Relaxed structures: Au6In3Sb2

Films of Au6In3Sb2 were cut with (001) or (010) faces. Each has the bulk's composition, and bare surfaces. Indices refer to the conventional cell of the ordered crystal (P21/c). The in-plane lattice was held at the bulk's, and all atoms relaxed.

Au6In3Sb2 (P21/c), relaxed in r2SCAN:
{"group": "P2_1/c", "cell": {"a": 6.626, "b": 7.63, "c": 9.72, "beta": 90.14}, "sites": [["Au", "4e", 0.1535, 0.0906, 0.7204], ["Au", "4e", 0.224, 0.7218, 0.6684], ["Au", "4e", 0.3554, 0.2363, 0.9448], ["In", "2a", 0, 0, 0], ["In", "4e", 0.4809, 0.0841, 0.1837], ["Sb", "4e", 0.204, 0.575, 0.9344]]}

Au6In3Sb2 (P21/c), relaxed in r2SCAN+D3(BJ)-ATM:
{"group": "P2_1/c", "cell": {"a": 6.493, "b": 7.564, "c": 9.772, "beta": 90.96}, "sites": [["Au", "4e", 0.1697, 0.1052, 0.2843], ["Au", "4e", 0.2159, 0.7272, 0.3305], ["Au", "4e", 0.3572, 0.2347, 0.0498], ["In", "2a", 0, 0, 0], ["In", "4e", 0.4759, 0.0846, 0.812], ["Sb", "4e", 0.2009, 0.5781, 0.0668]]}

The (010) surface of Au6In3Sb2 (P21/c), 11.3 Å film, relaxed in r2SCAN:
33
Lattice="9.7233 0.0602 0 -0.0082 6.6119 0 0 0 24.0656" pbc="T T F"
Au 5.326 2.115 6.791
Au 5.145 4.813 7.23
Sb 9.331 1.497 7.512
In 2.809 3.435 7.604
Au 7.029 0.109 7.808
Sb 0.53 5.394 8.608
In 4.304 0.32 8.659
In 6.753 3.244 8.863
Au 1.817 1.303 9.195
Au 4.054 2.763 10.204
Au 8.017 5.361 10.182
Au 8.949 2.176 10.255
Au 2.591 5.382 10.455
Au 6.357 1.01 10.692
Sb 5.277 5.047 11.274
In 1.546 3.028 11.569
In 0 0 12.033
In 8.169 3.644 12.497
Sb 4.438 1.625 12.791
Au 3.358 5.662 13.374
Au 7.124 1.29 13.611
Au 0.766 4.496 13.811
Au 1.698 1.311 13.884
Au 5.661 3.909 13.862
Au 7.898 5.369 14.871
In 2.962 3.428 15.202
In 5.411 6.352 15.407
Sb 9.185 1.278 15.457
Au 2.686 6.563 16.258
In 6.906 3.237 16.461
Sb 0.384 5.175 16.554
Au 4.57 1.859 16.836
Au 4.389 4.557 17.275

The (010) surface of Au6In3Sb2 (P21/c), 11.3 Å film, relaxed in PBEsol:
33
Lattice="9.8527 0.0007 0 -0.0471 6.3502 0 0 0 24.0656" pbc="T T F"
Au 5.32 1.937 6.802
Au 5.144 4.639 7.155
Sb 9.474 1.327 7.52
In 2.85 3.27 7.61
Au 7.089 0.099 7.903
In 4.303 0.246 8.747
Sb 0.551 5.084 8.666
In 6.827 3.151 8.755
Au 1.788 1.251 9.25
Au 9.031 2.067 10.184
Au 4.055 2.664 10.185
Au 8.105 5.167 10.175
Au 2.568 5.2 10.593
Au 6.435 1.041 10.684
Sb 5.323 4.836 11.312
In 1.533 2.856 11.611
In 0 0 12.033
In 8.273 3.495 12.454
Sb 4.482 1.515 12.754
Au 3.371 5.31 13.381
Au 7.238 1.151 13.473
Au 1.701 1.184 13.891
Au 5.75 3.687 13.88
Au 0.774 4.284 13.882
Au 8.018 5.1 14.815
In 2.979 3.2 15.311
In 5.503 6.105 15.318
Sb 9.254 1.267 15.4
Au 2.717 6.252 16.163
In 6.956 3.081 16.455
Sb 0.332 5.024 16.546
Au 4.661 1.712 16.91
Au 4.486 4.414 17.264

The (010) surface of Au6In3Sb2 (P21/c), 11.3 Å film, relaxed in r2SCAN+D3(BJ)-ATM:
33
Lattice="9.7671 0.1199 0 0.0331 6.4946 0 0 0 24.0656" pbc="T T F"
Au 5.358 2.071 6.779
Au 5.176 4.772 7.198
Sb 9.381 1.519 7.504
In 2.85 3.399 7.566
Au 7.074 0.119 7.828
Sb 0.6 5.294 8.621
In 4.323 0.337 8.697
In 6.798 3.245 8.823
Au 1.828 1.332 9.192
Au 8.996 2.217 10.243
Au 4.09 2.769 10.184
Au 8.117 5.293 10.188
Au 2.627 5.345 10.511
Au 6.412 1.05 10.683
Sb 5.339 5 11.296
In 1.571 2.981 11.556
In 0 0 12.033
In 8.229 3.633 12.509
Sb 4.461 1.614 12.77
Au 3.388 5.564 13.383
Au 7.173 1.269 13.554
Au 0.804 4.397 13.823
Au 1.683 1.321 13.877
Au 5.71 3.846 13.881
Au 7.972 5.283 14.874
In 3.002 3.37 15.243
Sb 9.2 1.32 15.444
In 5.477 6.277 15.368
Au 2.726 6.496 16.237
In 6.95 3.215 16.5
Sb 0.42 5.095 16.561
Au 4.624 1.842 16.867
Au 4.442 4.544 17.287
